Relaxed structures: V5S8

In V5S8, one V atom in 10 (site 1 of 3) was replaced by Ni or Ru. All runs used one cell of 26 atoms, in which the atoms and the lattice relaxed.

Ni substituting for V (site 1 of 3) in V5S8 (C2/m), 1 in 10, spin-polarized, relaxed in PBEsol:
{"group": "P2/m", "cell": {"a": 7.698, "b": 6.495, "c": 7.923, "beta": 90.43}, "sites": [["Ni", "1a", 0, 0, 0], ["S", "2m", 0.2307, 0, 0.5548], ["S", "2m", 0.3043, 0, 0.9747], ["S", "2n", 0.1943, 0.5, 0.5228], ["S", "2n", 0.2711, 0.5, 0.9372], ["S", "4o", 0.0316, 0.251, 0.2068], ["S", "4o", 0.4662, 0.2502, 0.2909], ["V", "1h", 0.5, 0.5, 0.5], ["V", "2j", 0.5, 0.2909, 0], ["V", "2k", 0, 0.2069, 0.5], ["V", "2m", 0.2376, 0, 0.2667], ["V", "2n", 0.2594, 0.5, 0.223]]}

Ru substituting for V (site 1 of 3) in V5S8 (C2/m), 1 in 10, spin-polarized, relaxed in PBEsol:
{"group": "P2/m", "cell": {"a": 7.71, "b": 6.518, "c": 7.962, "beta": 90.64}, "sites": [["Ru", "1a", 0, 0, 0], ["S", "2m", 0.2303, 0, 0.5614], ["S", "2m", 0.3071, 0, 0.9848], ["S", "2n", 0.1931, 0.5, 0.5151], ["S", "2n", 0.2692, 0.5, 0.936], ["S", "4o", 0.034, 0.2517, 0.2088], ["S", "4o", 0.4668, 0.2494, 0.2908], ["V", "1h", 0.5, 0.5, 0.5], ["V", "2j", 0.5, 0.2964, 0], ["V", "2k", 0, 0.204, 0.5], ["V", "2m", 0.2345, 0, 0.2761], ["V", "2n", 0.2649, 0.5, 0.2195]]}
